Crystal record: ThOsH6 (R-3m)

The starting structure is a calculated one from the Alexandria database (agm005808711).

How was it computed?
r2SCAN: meta-GGA DFT (our DFT code), gave the structure
HSE06: hybrid DFT (our DFT code), relaxed for itself
PBEsol: plane-wave DFT (VASP), relaxed for itself

Computing times, on virtual CPUs of a shared AMD EPYC server
Method | k-points | One run
r2SCAN (our DFT code) | 6×6×6 | 14 s on 1 CPU
PBEsol (VASP) | 6×6×6 | not given
mBJ+SOC (VASP) | 6×6×6 | not given
PBEsol0 (our DFT code) | 4×4×4 | 21 s on 1 CPU
HSE06 (our DFT code) | 4×4×4 | 21 s on 1 CPU
One run is the wall time to compute the 8-atom cell from scratch, at fixed geometry with those k-points, plus any analysis of its bands, orbitals and charges, which differs between methods. Semilocal runs correct the energies, forces and stresses of PBEsol0 (our DFT code) and HSE06 (our DFT code) for a coarse k-mesh, and a single run's time leaves them out.

Spin-orbit coupling is left out of the properties listed below, though the crystal holds Os and Th. The HSE06 k-mesh is coarse, which can put its gap about 0.05 eV off.

What does the calculation predict?
Property | r2SCAN | HSE06 | PBEsol
Band gap (eV) | 2.42 | 3.21 | 1.98
Formation energy (eV/atom) | −0.468 | −0.489 | −0.453
Volume per atom (Å³) | 8.67 | 8.52 | 8.32
Mean static permittivity | 47.3 | n/a | 42.1
Bulk modulus (GPa) | n/a | 111 | 111

In r2SCAN the gap is indirect; the valence edge is mainly Os d; the conduction edge is mainly Th f, Th d and Os d.

What is known of its stability?
At 0 K, r2SCAN finds no imaginary vibration at the zone centre, though the machine-learned potential SevenNet-l3i5 finds it unstable, with imaginary vibration at the zone centre (down to 107i cm⁻¹).

Where are the atoms?
The crystal is trigonal (R-3m). Its primitive cell in JSON:
{"lattice_angstrom": [[2.2726, 1.3121, 3.8766], [-2.2726, 1.3121, 3.8766], [0.0, -2.6242, 3.8766]], "species": ["H", "H", "H", "H", "H", "H", "Os", "Th"], "fractional": [[0.3979, 0.9382, 0.3979], [0.6021, 0.0618, 0.6021], [0.3979, 0.3979, 0.9382], [0.6021, 0.6021, 0.0618], [0.9382, 0.3979, 0.3979], [0.0618, 0.6021, 0.6021], [0.5, 0.5, 0.5], [0.0, 0.0, 0.0]]}